Relaxed structures: Li2PbHfSe4

Hydrostatic pressure was applied to Li2PbHfSe4. The atoms and the lattice relaxed at each pressure.

Li2PbHfSe4 (Pmm2), relaxed in WC (GPAW):
{"group": "Pmm2", "cell": {"a": 3.895, "b": 5.422, "c": 8.681}, "sites": [["Hf", "1a", 0, 0, 0.6589], ["Li", "1a", 0, 0, 0.0764], ["Li", "1d", 0.5, 0.5, 0.8673], ["Pb", "1d", 0.5, 0.5, 0.338], ["Se", "1b", 0, 0.5, 0.1002], ["Se", "1b", 0, 0.5, 0.6417], ["Se", "1c", 0.5, 0, 0.4488], ["Se", "1c", 0.5, 0, 0.8688]]}

Li2PbHfSe4 (Pmm2), relaxed in LDA (SIESTA):
{"group": "Pmm2", "cell": {"a": 3.871, "b": 5.397, "c": 8.548}, "sites": [["Hf", "1a", 0, 0, 0.6601], ["Li", "1a", 0, 0, 0.0816], ["Li", "1d", 0.5, 0.5, 0.8662], ["Pb", "1d", 0.5, 0.5, 0.3367], ["Se", "1b", 0, 0.5, 0.0941], ["Se", "1b", 0, 0.5, 0.6429], ["Se", "1c", 0.5, 0, 0.4475], ["Se", "1c", 0.5, 0, 0.871]]}

Li2PbHfSe4 (Pmm2), at 1 GPa, relaxed in PBEsol (VASP):
{"group": "Pmm2", "cell": {"a": 3.863, "b": 5.399, "c": 8.524}, "sites": [["Hf", "1a", 0, 0, 0.6603], ["Li", "1a", 0, 0, 0.0806], ["Li", "1d", 0.5, 0.5, 0.866], ["Pb", "1d", 0.5, 0.5, 0.337], ["Se", "1b", 0, 0.5, 0.0951], ["Se", "1b", 0, 0.5, 0.6419], ["Se", "1c", 0.5, 0, 0.4462], ["Se", "1c", 0.5, 0, 0.8729]]}

Li2PbHfSe4 (Pmm2), at 1 GPa, relaxed in WC (GPAW):
{"group": "Pmm2", "cell": {"a": 3.872, "b": 5.42, "c": 8.506}, "sites": [["Hf", "1a", 0, 0, 0.659], ["Li", "1a", 0, 0, 0.0851], ["Li", "1d", 0.5, 0.5, 0.8668], ["Pb", "1d", 0.5, 0.5, 0.3375], ["Se", "1b", 0, 0.5, 0.0958], ["Se", "1b", 0, 0.5, 0.6405], ["Se", "1c", 0.5, 0, 0.4432], ["Se", "1c", 0.5, 0, 0.8722]]}

Li2PbHfSe4 (Pmm2), at 1 GPa, relaxed in LDA (SIESTA):
{"group": "Pmm2", "cell": {"a": 3.85, "b": 5.396, "c": 8.391}, "sites": [["Hf", "1a", 0, 0, 0.6601], ["Li", "1a", 0, 0, 0.0894], ["Li", "1d", 0.5, 0.5, 0.8657], ["Pb", "1d", 0.5, 0.5, 0.3365], ["Se", "1b", 0, 0.5, 0.0904], ["Se", "1b", 0, 0.5, 0.6416], ["Se", "1c", 0.5, 0, 0.4421], ["Se", "1c", 0.5, 0, 0.8741]]}

Li2PbHfSe4 (Pmm2), at 2 GPa, relaxed in PBEsol (VASP):
{"group": "Pmm2", "cell": {"a": 3.842, "b": 5.394, "c": 8.373}, "sites": [["Hf", "1a", 0, 0, 0.6605], ["Li", "1a", 0, 0, 0.0887], ["Li", "1d", 0.5, 0.5, 0.8651], ["Pb", "1d", 0.5, 0.5, 0.3364], ["Se", "1b", 0, 0.5, 0.0913], ["Se", "1b", 0, 0.5, 0.6408], ["Se", "1c", 0.5, 0, 0.4412], ["Se", "1c", 0.5, 0, 0.8761]]}

Li2PbHfSe4 (Pmm2), at 2 GPa, relaxed in WC (GPAW):
{"group": "Pmm2", "cell": {"a": 3.851, "b": 5.413, "c": 8.357}, "sites": [["Hf", "1a", 0, 0, 0.6593], ["Li", "1a", 0, 0, 0.0935], ["Li", "1d", 0.5, 0.5, 0.8656], ["Pb", "1d", 0.5, 0.5, 0.3368], ["Se", "1b", 0, 0.5, 0.0919], ["Se", "1b", 0, 0.5, 0.6394], ["Se", "1c", 0.5, 0, 0.4381], ["Se", "1c", 0.5, 0, 0.8755]]}

Li2PbHfSe4 (Pmm2), at 2 GPa, relaxed in LDA (SIESTA):
{"group": "Pmm2", "cell": {"a": 3.831, "b": 5.39, "c": 8.258}, "sites": [["Hf", "1a", 0, 0, 0.6602], ["Li", "1a", 0, 0, 0.0966], ["Li", "1d", 0.5, 0.5, 0.8647], ["Pb", "1d", 0.5, 0.5, 0.3361], ["Se", "1b", 0, 0.5, 0.0872], ["Se", "1b", 0, 0.5, 0.6407], ["Se", "1c", 0.5, 0, 0.4374], ["Se", "1c", 0.5, 0, 0.877]]}

Li2PbHfSe4 (Pmm2), at 3 GPa, relaxed in PBEsol (VASP):
{"group": "Pmm2", "cell": {"a": 3.822, "b": 5.387, "c": 8.245}, "sites": [["Hf", "1a", 0, 0, 0.6607], ["Li", "1a", 0, 0, 0.0961], ["Li", "1d", 0.5, 0.5, 0.8639], ["Pb", "1d", 0.5, 0.5, 0.3358], ["Se", "1b", 0, 0.5, 0.0879], ["Se", "1b", 0, 0.5, 0.6398], ["Se", "1c", 0.5, 0, 0.4367], ["Se", "1c", 0.5, 0, 0.8791]]}

Li2PbHfSe4 (Pmm2), at 3 GPa, relaxed in WC (GPAW):
{"group": "Pmm2", "cell": {"a": 3.832, "b": 5.405, "c": 8.232}, "sites": [["Hf", "1a", 0, 0, 0.6596], ["Li", "1a", 0, 0, 0.1011], ["Li", "1d", 0.5, 0.5, 0.864], ["Pb", "1d", 0.5, 0.5, 0.3359], ["Se", "1b", 0, 0.5, 0.0885], ["Se", "1b", 0, 0.5, 0.6384], ["Se", "1c", 0.5, 0, 0.4338], ["Se", "1c", 0.5, 0, 0.8785]]}

Li2PbHfSe4 (Pmm2), at 3 GPa, relaxed in LDA (SIESTA):
{"group": "Pmm2", "cell": {"a": 3.813, "b": 5.382, "c": 8.15}, "sites": [["Hf", "1a", 0, 0, 0.6604], ["Li", "1a", 0, 0, 0.1028], ["Li", "1d", 0.5, 0.5, 0.8636], ["Pb", "1d", 0.5, 0.5, 0.3355], ["Se", "1b", 0, 0.5, 0.0845], ["Se", "1b", 0, 0.5, 0.6398], ["Se", "1c", 0.5, 0, 0.4336], ["Se", "1c", 0.5, 0, 0.8796]]}
